Relaxed structures: NiCu3

In NiCu3, one Ni atom in 8 was replaced by Mn or Fe. All runs used one cell of 32 atoms, in which the atoms and the lattice relaxed.

Mn substituting for Ni in NiCu3 (Fm-3m), 1 in 8, spin-polarized, relaxed in PBE:
{"group": "Fm-3m", "cell": {"a": 11.468}, "sites": [["Cu", "8c", 0.25, 0.25, 0.25], ["Cu", "24e", 0, 0, 0.2498], ["Cu", "32f", 0.1248, 0.1248, 0.3752], ["Cu", "32f", 0.1268, 0.1268, 0.1268], ["Mn", "4a", 0, 0, 0], ["Ni", "4b", 0, 0, 0.5], ["Ni", "24d", 0, 0.25, 0.25]]}

Fe substituting for Ni in NiCu3 (Fm-3m), 1 in 8, spin-polarized, relaxed in PBE:
{"group": "Fm-3m", "cell": {"a": 11.447}, "sites": [["Cu", "8c", 0.25, 0.25, 0.25], ["Cu", "24e", 0, 0, 0.2503], ["Cu", "32f", 0.1249, 0.1249, 0.3751], ["Cu", "32f", 0.1256, 0.1256, 0.1256], ["Fe", "4a", 0, 0, 0], ["Ni", "4b", 0, 0, 0.5], ["Ni", "24d", 0, 0.25, 0.25]]}
